WPt2S6 (C2/m)

WPt2S6 was derived from SnPt2S6 (C2/m) by replacing Sn by Hf, then replacing Hf by W.

The geometry is from r2SCAN+rVV10 (our DFT code, 500 eV cutoff) under symmetry constraints. Values from rVV10 (our DFT code) follow a separate relaxation.

Computing times, on virtual CPUs of a shared AMD EPYC server
Method | k-points | One run
r2SCAN+rVV10 (our DFT code) | 9×9×9 | 2 min on 2 CPUs
rVV10 (our DFT code) | 9×9×9 | 1.8 min on 1 CPU
r2SCAN (our DFT code) | 9×9×9 | 92 s on 2 CPUs
SCAN+rVV10 (VASP) | 9×9×9 | not given
HISS (our DFT code) | 5×5×5 | 1.8 min on 2 CPUs
HSE06 (our DFT code) | 9×9×9 | 1.7 min on 16 CPUs
One run is the wall time to compute the 9-atom cell from scratch, at fixed geometry with those k-points, plus any analysis of its bands, orbitals and charges, which differs between methods.

A machine-learned potential finds that this structure, once disturbed, distorts and gains at least 42 meV per atom. The formation energy's elemental references include the S8 molecule.

The crystal is monoclinic (C2/m). Its primitive cell in POSCAR format:
WPt2S6
1.0
0 -3.4621 0
-5.7443 1.7311 -0.0583
-1.4795 1.7311 -8.9673
S W Pt
6 1 2
Direct
0.9925 0.232 0.753
0.0075 0.768 0.247
0.6761 0.7752 0.577
0.3239 0.2248 0.423
0.6647 0.2434 0.086
0.3353 0.7566 0.914
0 0 0
0.6675 0.0013 0.3337
0.3325 0.9987 0.6663

Pt has 6 S at 2.36 to 2.43 Å; W has 6 S at 2.40 to 2.44 Å.

Property | Method and value
Formation energy (eV/atom) | r2SCAN+rVV10 gives −0.436, rVV10 gives −0.395
Volume per atom (Å³) | r2SCAN+rVV10 gives 19.78, rVV10 gives 20.39
Highest TO phonon at Γ (cm⁻¹) | r2SCAN+rVV10 gives 355, rVV10 gives 335

It has no band gap in r2SCAN+rVV10. It has none in HSE06 either.

At 0 K, r2SCAN+rVV10 finds it unstable, with imaginary vibration at the zone centre (down to 117i cm⁻¹).